TaSi2C3 (P63mc)

TaSi2C3 was modelled from MoSi2C3 (P63mc; itself made from SiC by substitution) by replacing Mo by Ta.

Our DFT code relaxed the cell in r2SCAN, with our DFT code's soft PAW datasets, plane waves to 500 eV, Gaussian smearing of 0.1 eV. A copy was also relaxed with the hybrid HSE06 (our DFT code).

Computing times, on virtual CPUs of a shared AMD EPYC server
Method | k-points | One run
r2SCAN (our DFT code) | 12×12×2 | 35 s on 1 CPU
r2SCAN+SOC (our DFT code) | 12×12×2 | 2.5 min on 1 CPU
MS-PBEl (VASP) | 12×12×2 | not given
HSE12+SOC (our DFT code) | 11×11×2 | 2.4 min on 16 CPUs
HSE06 (our DFT code) | 11×11×2 | 70 s on 4 CPUs
One run is the wall time to compute the 12-atom cell from scratch, at fixed geometry with those k-points, plus any analysis of its bands, orbitals and charges, which differs between methods.

The formation energy's elemental references include diamond-cubic C. The resistivity is only the part that phonons cause in a perfect, ordered crystal, by the Boltzmann equation with harmonic phonons and no thermal expansion. In tests, half of 74 compounds measured 1.1 to 2 times r2SCAN's value, or 1.2 to 2.1 times PBEsol's, in part from their defects. A quarter measured more, carbides often several times as much, and a few about a third less than was computed. Spin-orbit coupling is left out, and can matter with Ta: in tests with Ta, W, Re, Ir and Pt, leaving it out put the resistivity 4 to 36% low. With a mean free path under about 3 nm a real metal's resistivity begins to saturate. That is left out, and may be why PBEsol puts titanium's and vanadium's about 25% high. Vanadium's is 60% high in r2SCAN, which makes its coupling too strong. The mean over directions is the inverse of the mean conductivity, and is near a polycrystal's value. HSE06 tends to make a metal's bands too wide and its moments too large, so a GGA is often nearer to measurement.

data_TaSi2C3
_symmetry_space_group_name_H-M 'P63mc'
_symmetry_Int_Tables_number 186
_cell_length_a 3.16
_cell_length_b 3.16
_cell_length_c 16.13
_cell_angle_alpha 90
_cell_angle_beta 90
_cell_angle_gamma 120
loop_
_atom_site_label
_atom_site_fract_x
_atom_site_fract_y
_atom_site_fract_z
C1 0 0 0.3638
C2 0.6667 0.3333 0.2085
C3 0.3333 0.6667 0.0542
Si1 0.6667 0.3333 0.3275
Si2 0.3333 0.6667 0.1717
Ta1 0 0 0.4974

Formation energy (eV/atom): r2SCAN gives −0.103, HSE06 gives −0.034
Volume per atom (Å³): r2SCAN gives 11.62, HSE06 gives 11.57
Resistivity from phonons at 300 K (mean over directions), in μΩ cm: r2SCAN gives 126
Bulk modulus (GPa): HSE06 gives 222

It has no band gap in r2SCAN, and the states at the Fermi level are mainly Ta d. It has none in HSE12+SOC or HSE06 either.

At 0 K, r2SCAN finds no imaginary vibration in a supercell of 600 atoms.